Tetragonal CoAu7 from first principles

This crystal was modelled from CoPd7 (I4/mmm) by replacing Pd by Au.

PBEsol: plane-wave DFT (VASP), gave the structure
PET-OMat-S: machine-learned potential, relaxed for itself

Computing times, on virtual CPUs of a shared Intel Xeon server
Method | k-points | One run
PBEsol (VASP) | 10×10×10 | not given
r2SCAN (VASP) | 10×10×10 | not given
PET-OMat-S | n/a | under 1 s on 1 CPU
PBEsol+DMFT (w2dynamics) | 8×8×8 | 9.5 min on 8 CPUs
One run is the wall time to compute the 8-atom cell from scratch, at fixed geometry with those k-points, plus any analysis of its bands, orbitals and charges, which differs between methods. DMFT's k-points and times are for primitive cells, which can have fewer atoms, and one run covers its bands and all the iterations of its loop.

The anisotropy is the energy with the spins across an axis, as a mean over such directions, less that with them along it. Here that axis is the crystal's main axis of symmetry. It is the spin-orbit part alone, with no dipolar or shape energy, for a perfectly ordered crystal at 0 K, from the magnetic force theorem on a finer k-mesh than the one listed (in the first method, 16×16×16). In tests on 17 metals, PBEsol gave the measured sign for 16, but came within a factor of two for only 10. Bulk CoAu7 was computed with parallel spins. At its relaxed geometry under PBEsol, one antiparallel start ends about 65 meV per magnetic atom lower, so the moment, gap and stability given are not the ground state's.

data_CoAu7
_symmetry_space_group_name_H-M 'I4/mmm'
_symmetry_Int_Tables_number 139
_cell_length_a 4.046
_cell_length_b 4.046
_cell_length_c 15.92
_cell_angle_alpha 90
_cell_angle_beta 90
_cell_angle_gamma 90
loop_
_atom_site_label
_atom_site_fract_x
_atom_site_fract_y
_atom_site_fract_z
Co1 0 0 0
Au1 0 0 0.5
Au2 0 0 0.2506
Au3 0 0.5 0.1198

At 0 K, PET-OMat-S finds no imaginary vibration in a supercell of 32 atoms. In PBEsol it is unstable against its elements.

Property | Method and value
Formation energy (eV/atom) | PBEsol gives 0.106, PET-OMat-S gives 0.091
Spin moment per atom (μB) | PBEsol gives 0.22
Volume per atom (Å³) | PBEsol gives 16.29, PET-OMat-S gives 17.24
Magnetocrystalline anisotropy (positive for an easy axis), in meV/atom | PBEsol gives −0.022

It has no band gap in PBEsol, and the states at the Fermi level are mainly Co d and Au d. With levels on about a quarter more k-points along each axis than its usual fine mesh, PBEsol gives a magnetocrystalline anisotropy (positive for an easy axis) of −0.034 meV/atom. Dynamical mean-field theory (PBEsol+DMFT in w2dynamics; U = 7.3 eV and J = 0.88 eV on Co d) describes the paramagnet at 600 K. Such results depend on U and J. The paramagnet is a bad metal, in which d electrons of Co scatter too strongly to form quasiparticles, so it has no mass enhancement. It has unscreened d moments of up to 1.8 μB.